Crystal record: Ca3Al3Sn2SbO14 (P321)

Ca3Al3Sn2SbO14 was derived from Ca3Al3Si2NbO14 (P321) by replacing Si by Sn, then replacing Nb by Sb.

Method
We optimised the atoms and lattice with plane-wave HSE06 in VASP, keeping the symmetry. We then ran mTASK (VASP) on the result. For comparison we relaxed it with r2SCAN (VASP) and the machine-learned potential MACE-MPA-0.

Computing times, on virtual CPUs of a shared Intel Xeon server
Method | k-points | One run
HSE06 (VASP) | 2×2×3 | 6.5 min on 16 CPUs
r2SCAN (VASP) | 3×3×4 | 5.3 min on 2 CPUs
mBJ (VASP) | 3×3×4 | 7.1 min on 2 CPUs
mTASK (VASP) | 3×3×4 | 20 min on 2 CPUs
r2SCAN0 (VASP) | 2×2×2 | 3.3 min on 12 CPUs
HSE06+BSE (VASP) | 3×3×5 | 19 min on 16 CPUs
MACE-MPA-0 | n/a | under 1 s on 1 CPU
One run is the wall time to compute the 23-atom cell from scratch, at fixed geometry with those k-points, plus any analysis of its bands, orbitals and charges, which differs between methods. Semilocal runs correct the energies, forces and stresses of HSE06 (VASP) for a coarse k-mesh, and a single run's time leaves them out. The time of a method with +BSE in its name includes its semilocal bands and screening, but not the run whose gap it borrows.

Spin-orbit coupling is left out of the properties listed below, though the crystal holds Sb. mTASK is a more strongly nonlocal form of the meta-GGA TASK, made for the gaps of low-dimensional materials. The HSE06 k-mesh is coarse, which can put its gap about 0.05 eV off.

Structure
The crystal is trigonal, P321 (No. 150), with a = 8.223 Å, c = 5.065 Å. Its sites are O 2d (2/3, 1/3, 0.149), 6g (0.2163, 0.0777, 0.245), 6g (0.3129, 0.4448, 0.307); Al 3f (0, 0.7620, 1/2); Sn 2d (1/3, 2/3, 0.474); Ca 3e (0, 0.4235, 0); Sb 1a (0, 0, 0). Ca has 8 O at 2.44 to 2.94 Å; Al has 4 O at 1.78 to 1.79 Å; Sn has 4 O at 1.91 to 1.94 Å.

Properties
Property | Method and value
Band gap (eV) | HSE06 gives 4.46, r2SCAN gives 3.29, mTASK gives 4.82
Formation energy (eV/atom) | HSE06 gives −2.478, r2SCAN gives −2.645
Volume per atom (Å³) | HSE06 gives 12.90, r2SCAN gives 12.87, MACE-MPA-0 gives 13.28
Bulk modulus (GPa) | MACE-MPA-0 gives 92
Harmonic-mean electron mass (m_e) | r2SCAN gives 0.427

In HSE06 the gap is nearly direct; the valence edge is mainly O p. Excitons were added by the Bethe-Salpeter equation (HSE06+BSE, in VASP), on r2SCAN bands moved rigidly to the gap of HSE06. The equation's k-mesh and limited bands can put its refractive index 5% off, or 10% near the absorption edge. HSE06's gap is often 1 to 3 eV too narrow in a wide-gap crystal, and about 1 eV in a thin film, which puts the excitons too low by as much, and an index up to 15% too high. In HSE06+BSE, the mean refractive index at 589 nm is 1.88.

Stability
At 0 K, MACE-MPA-0 finds it unstable, with imaginary vibration at the zone centre (down to 52i cm⁻¹).